Relaxed structures: BaMn2P2

Films of BaMn2P2 with (101) faces were cut to different thicknesses. Each has the bulk's composition, and bare surfaces. The in-plane lattice was held at the bulk's, and all atoms relaxed.

The (101) surface of BaMn2P2 (I4/mmm), 3.6 Å film, spin-polarized, relaxed in PBEsol:
5
Lattice="3.7513 0 0 -1.8757 6.5764 0 0 0 15.5016" pbc="T T F"
P 1.876 1.139 6.548
Mn 0 2.274 6.89
Ba 1.876 5.507 7.751
Mn 1.876 2.164 8.612
P 0 3.299 8.954

The (101) surface of BaMn2P2 (I4/mmm), 7.2 Å film, spin-polarized, relaxed in PBEsol:
10
Lattice="3.7513 0 0 -1.8757 6.5764 0 0 0 19.0963" pbc="T T F"
P 1.876 1.246 6.53
Mn 0 2.333 6.988
Ba 1.876 5.548 7.675
Mn 1.876 1.989 8.687
P 0 3.181 9.077
P 1.876 0.188 10.019
Mn 0 1.379 10.409
Ba 1.876 4.397 11.421
Mn 1.876 1.036 12.108
P 0 2.123 12.566

The (101) surface of BaMn2P2 (I4/mmm), 10.8 Å film, spin-polarized, relaxed in PBEsol:
15
Lattice="3.7513 0 0 -1.8757 6.5764 0 0 0 22.6909" pbc="T T F"
P 1.876 1.192 6.526
Mn 0 2.29 6.959
Ba 1.876 5.544 7.723
Mn 1.876 1.971 8.673
P 0 3.157 9.03
P 1.876 0.232 10.074
Mn 0 1.409 10.455
Ba 1.876 4.438 11.345
Mn 1.876 0.89 12.236
P 0 2.068 12.616
P 0 5.719 13.661
Mn 0 0.329 14.017
Ba 1.876 3.332 14.968
Mn 1.876 0.01 15.732
P 0 1.108 16.165
